Crystal record: HfZrGe2Se8 (C222)

This crystal was built from ZrTiO4 (I-4m2; itself made from TiO2 by substitution) by replacing 50% of the Zr by Hf in an ordered pattern, then replacing O by Se, then replacing Ti by Ge.

We optimised the atoms and lattice with plane-wave r2SCAN in VASP, keeping the symmetry. We then ran LDA (GPAW) on the result. For comparison we relaxed it with PBEsol (VASP) and the machine-learned potential SevenNet-0.

Computing times, on virtual CPUs of a shared server
Method | k-points | One run
r2SCAN (VASP) | 5×6×6 | not given
r2SCAN (GPAW) | 5×6×6 | 6 min on 8 CPUs
PBEsol (VASP) | 5×6×6 | not given
LDA (GPAW) | 5×6×6 | 4.1 min on 4 CPUs
SevenNet-0 | n/a | under 1 s on 1 CPU
One run is the wall time to compute the 12-atom cell from scratch, at fixed geometry with those k-points, plus any analysis of its bands, orbitals and charges, which differs between methods.

A machine-learned potential finds that this structure, once disturbed, distorts and gains at least 99 meV per atom.

Property | r2SCAN | PBEsol | SevenNet-0 | LDA
Band gap (eV) | 0.23 | 0.13 | n/a | 0.03
Formation energy (eV/atom) | −0.640 | −0.528 | −0.610 | n/a
Volume per atom (Å³) | 27.52 | 27.15 | 27.30 | n/a

At 0 K, SevenNet-0 finds it unstable, with imaginary vibration at the zone centre (down to 95i cm⁻¹).

The crystal is orthorhombic (C222). Its primitive cell in extended XYZ format, in Å:
12
Lattice="7.3098 0 0 0 -7.3096 0 0 3.6548 -6.1812" pbc="T T T"
Se 5.498 -1.834 -5.575
Se 1.812 1.834 -5.575
Se 0 0 -2.613
Se 3.655 -3.655 -2.631
Se 5.498 -1.82 -0.607
Se 1.812 -5.489 -0.607
Se 3.655 0 -3.55
Se 0 -3.655 -3.569
Ge 5.495 -1.827 -3.091
Ge 1.815 1.827 -3.091
Hf 0 0 0
Zr 3.655 -3.655 0